Relaxed structures: Zr4SeS

Superlattices of Zr4SeS and Zr4TeSe were built with (100) interfaces. Each has n planes of S and then n of Te, and n was varied. Indices refer to the conventional cell of the ordered crystal (C2/m). On the hexagonal axes of the simpler crystal in which Se and S aren't told apart, (100) is of the type {0001}. Each stands free: its atoms and lattice relaxed, so the two kinds of layer share one in-plane lattice. The two pure crystals are given unstrained, in the same structure.

Zr4SeS (C2/m), relaxed in HSE06:
{"group": "C2/m", "cell": {"a": 24.848, "b": 3.462, "c": 6.001, "beta": 103.9}, "sites": [["S", "4i", 0.1252, 0.5, 0.6235], ["Se", "4i", 0.1248, 0, 0.1269], ["Zr", "4i", 0.0485, 0.5, 0.2219], ["Zr", "4i", 0.0515, 0, 0.7117], ["Zr", "4i", 0.1996, 0, 0.8609], ["Zr", "4i", 0.2005, 0.5, 0.3725]]}

Zr8TeSe2S (Cm), 1 + 1 superlattice, relaxed in PBEsol:
{"group": "Cm", "cell": {"a": 25.383, "b": 3.463, "c": 6.009, "beta": 103.57}, "sites": [["S", "2a", 0.3746, 0.5, 0.8769], ["Se", "2a", 0.1254, 0, 0.1234], ["Se", "2a", 0.3754, 0, 0.3736], ["Te", "2a", 0.1246, 0.5, 0.627], ["Zr", "2a", 0.0421, 0, 0.7183], ["Zr", "2a", 0.0461, 0.5, 0.2017], ["Zr", "2a", 0.2052, 0.5, 0.3635], ["Zr", "2a", 0.2067, 0, 0.8808], ["Zr", "2a", 0.3019, 0.5, 0.1303], ["Zr", "2a", 0.3026, 0, 0.642], ["Zr", "2a", 0.4459, 0, 0.7874], ["Zr", "2a", 0.4495, 0.5, 0.2751]]}

Zr8TeSe2S (Cm), 1 + 1 superlattice, relaxed in HSE06:
{"group": "Cm", "cell": {"a": 25.455, "b": 3.499, "c": 6.065, "beta": 103.69}, "sites": [["S", "2a", 0.3747, 0.5, 0.8766], ["Se", "2a", 0.1252, 0, 0.1234], ["Se", "2a", 0.3753, 0, 0.3737], ["Te", "2a", 0.1248, 0.5, 0.627], ["Zr", "2a", 0.0425, 0, 0.7177], ["Zr", "2a", 0.046, 0.5, 0.203], ["Zr", "2a", 0.2051, 0.5, 0.3638], ["Zr", "2a", 0.2064, 0, 0.8804], ["Zr", "2a", 0.3016, 0.5, 0.1302], ["Zr", "2a", 0.3021, 0, 0.6408], ["Zr", "2a", 0.4466, 0, 0.7869], ["Zr", "2a", 0.4497, 0.5, 0.2766]]}

Zr8TeSe2S (P2/m), 2 + 2 superlattice, relaxed in PBEsol (doubtful: the cells may differ in a second way, such as a distortion that only some of them made, so their differences needn't come from the stated change):
{"group": "P2/m", "cell": {"a": 6.008, "b": 3.467, "c": 24.649, "beta": 90.0}, "sites": [["S", "2m", 0.0042, 0, 0.121], ["Se", "2m", 0.0024, 0, 0.629], ["Se", "2n", 0.4951, 0.5, 0.1212], ["Te", "2n", 0.4942, 0.5, 0.6288], ["Zr", "2m", 0.3235, 0, 0.5456], ["Zr", "2m", 0.3237, 0, 0.7118], ["Zr", "2m", 0.3258, 0, 0.047], ["Zr", "2m", 0.3259, 0, 0.1956], ["Zr", "2n", 0.1573, 0.5, 0.4501], ["Zr", "2n", 0.1577, 0.5, 0.2923], ["Zr", "2n", 0.1591, 0.5, 0.8082], ["Zr", "2n", 0.1594, 0.5, 0.9494]]}

Zr8TeSe2S (P2/m), 2 + 2 superlattice, relaxed in HSE06 (doubtful: the cells may differ in a second way, such as a distortion that only some of them made, so their differences needn't come from the stated change):
{"group": "P2/m", "cell": {"a": 6.065, "b": 3.499, "c": 24.718, "beta": 90.0}, "sites": [["S", "2m", 0.0036, 0, 0.1212], ["Se", "2m", 0.0024, 0, 0.6288], ["Se", "2n", 0.4958, 0.5, 0.1213], ["Te", "2n", 0.495, 0.5, 0.6286], ["Zr", "2m", 0.3245, 0, 0.5458], ["Zr", "2m", 0.3247, 0, 0.7112], ["Zr", "2m", 0.3268, 0, 0.1959], ["Zr", "2m", 0.3268, 0, 0.047], ["Zr", "2n", 0.1579, 0.5, 0.4503], ["Zr", "2n", 0.1584, 0.5, 0.2924], ["Zr", "2n", 0.16, 0.5, 0.8074], ["Zr", "2n", 0.1603, 0.5, 0.9499]]}

Zr4TeSe (C2/m), relaxed in PBEsol:
{"group": "C2/m", "cell": {"a": 25.938, "b": 3.504, "c": 6.077, "beta": 103.4}, "sites": [["Se", "4i", 0.1255, 0, 0.1239], ["Te", "4i", 0.1245, 0.5, 0.6271], ["Zr", "4i", 0.0444, 0, 0.7215], ["Zr", "4i", 0.0484, 0.5, 0.2042], ["Zr", "4i", 0.203, 0.5, 0.3617], ["Zr", "4i", 0.2041, 0, 0.8785]]}

Zr4TeSe (C2/m), relaxed in HSE06:
{"group": "C2/m", "cell": {"a": 25.98, "b": 3.544, "c": 6.142, "beta": 103.55}, "sites": [["Se", "4i", 0.1253, 0, 0.1237], ["Te", "4i", 0.1246, 0.5, 0.627], ["Zr", "4i", 0.0447, 0, 0.7206], ["Zr", "4i", 0.0482, 0.5, 0.2053], ["Zr", "4i", 0.203, 0.5, 0.3621], ["Zr", "4i", 0.204, 0, 0.8782]]}
